Crystal record: SrSb2SnO6 (R3)

SrSb2SnO6 was built from SrBi2SnO6 (R3) by replacing Bi by Sb.

Structure relaxed by PBEsol in our DFT code. Also run on that structure: the hybrid HSE06 (VASP) and TASK (VASP). Relaxed separately: the machine-learned potential MACE-MPA-0.

Computing times, on virtual CPUs of a shared AMD EPYC server
Method | k-points | One run
PBEsol (our DFT code) | 5×5×5 | 39 s on 1 CPU
r2SCAN (our DFT code) | 5×5×5 | 38 s on 1 CPU
TASK (VASP) | 5×5×5 | not given
B1WC (VASP) | 3×3×3 | not given
HSE06 (VASP) | 3×3×3 | not given
MACE-MPA-0 | n/a | under 1 s on 1 CPU
One run is the wall time to compute the 10-atom cell from scratch, at fixed geometry with those k-points, plus any analysis of its bands, orbitals and charges, which differs between methods.

Spin-orbit coupling is left out of the properties listed below, though the crystal holds Sb. TASK is a meta-GGA for band gaps, whose exchange depends strongly on the kinetic energy density, with LDA correlation.

The crystal is trigonal (R3). Its primitive cell in POSCAR format:
SrSb2SnO6
1.0
3.0082 1.7368 5.4171
-3.0082 1.7368 5.4171
0 -3.4736 5.4171
O Sr Sn Sb
6 1 1 2
Direct
0.6698 0.7593 0.1856
0.7593 0.1856 0.6698
0.1856 0.6698 0.7593
0.337 0.1668 0.6563
0.1668 0.6563 0.337
0.6563 0.337 0.1668
0.9933 0.9933 0.9933
0.4837 0.4837 0.4837
0.7956 0.7956 0.7956
0.3044 0.3044 0.3044

Sr has 6 O at 2.34 to 2.58 Å; Sn has 6 O at 2.06 to 2.17 Å; Sb has 3 O at 2.01 to 2.07 Å.

Band gap (eV): PBEsol gives 2.91, HSE06 gives 4.21, TASK gives 4.23
Formation energy (eV/atom): PBEsol gives −1.710, MACE-MPA-0 gives −1.827
Volume per atom (Å³): PBEsol gives 16.98, MACE-MPA-0 gives 18.15
Mean static permittivity: PBEsol gives 9.5
Bulk modulus (GPa): PBEsol gives 28, MACE-MPA-0 gives 35
Harmonic-mean electron mass (m_e): PBEsol gives 0.896, TASK gives 0.925
Mean electronic permittivity: PBEsol gives 4.32

In PBEsol the gap is direct; the valence edge is mainly O p. Local-orbital LDA in the program SIESTA disagrees on the harmonic-mean electron mass, giving 1.765 m_e.

At 0 K, PBEsol finds no imaginary vibration at the zone centre. r2SCAN in our DFT code relaxes the crystal into a higher symmetry, or very nearly so.